WRu2Co (Pmm2)

WRu2Co was modelled from NbRu2Co (Pmm2; itself made from NbRu3 by substitution) by replacing Nb by W.

r2SCAN: meta-GGA DFT (our DFT code), gave the structure
HSE06: hybrid DFT (our DFT code), relaxed for itself
PBEsol: plane-wave DFT (our DFT code), relaxed for itself
SevenNet-l3i5: machine-learned potential, relaxed for itself

Computing times, on virtual CPUs of a shared AMD EPYC server
Method | k-points | One run
r2SCAN (our DFT code) | 10×10×5 | 1.8 min on 1 CPU
r2SCAN (GPAW) | 10×10×5 | not given
PBEsol (our DFT code) | 10×10×5 | 67 s on 1 CPU
r2SCAN+rVV10 (our DFT code) | 10×10×5 | 81 s on 1 CPU
HSE06 (our DFT code) | 8×8×4 | 1.7 min on 4 CPUs
SevenNet-l3i5 | n/a | under 1 s on 1 CPU
One run is the wall time to compute the 8-atom cell from scratch, at fixed geometry with those k-points, plus any analysis of its bands, orbitals and charges, which differs between methods.

The properties listed below are for a state with no moment on Co. HSE06 tends to make a metal's bands too wide and its moments too large, so a GGA is often nearer to measurement. The density of states is a broadened average over interpolated bands, and can be 20% or more from the value at the Fermi level itself.

The crystal is orthorhombic (Pmm2). Its primitive cell in fractional coordinates:
a, b, c = 3.762, 3.761, 7.465 Å; α, β, γ = 90°, 90°, 90°
Co 0.5 0.5 0.9951
Co 0 0.5 0.7569
W 0 0 0.9945
W 0 0 0.5056
Ru 0 0.5 0.2416
Ru 0.5 0 0.2427
Ru 0.5 0.5 0.5073
Ru 0.5 0 0.7564

Property | Method and value
Formation energy (eV/atom) | r2SCAN gives 0.049, HSE06 gives 0.155, PBEsol gives −0.035, SevenNet-l3i5 gives 0.010
Volume per atom (Å³) | r2SCAN gives 13.20, HSE06 gives 13.01, PBEsol gives 13.06, SevenNet-l3i5 gives 13.70
Bulk modulus (GPa) | SevenNet-l3i5 gives 286
Density of states at E_F (states/eV per atom) | r2SCAN gives 0.76, HSE06 gives 0.46, PBEsol gives 0.82
Highest phonon at Γ (cm⁻¹) | PBEsol gives 237, SevenNet-l3i5 gives 233

It has no band gap in r2SCAN, and the states at the Fermi level are mainly Ru d and Co d. It has none in HSE06 either.

At 0 K, PBEsol finds no imaginary vibration at the zone centre, though SevenNet-l3i5 finds it unstable, with imaginary vibration in a supercell of 32 atoms (down to 35i cm⁻¹). In r2SCAN it is unstable against its elements.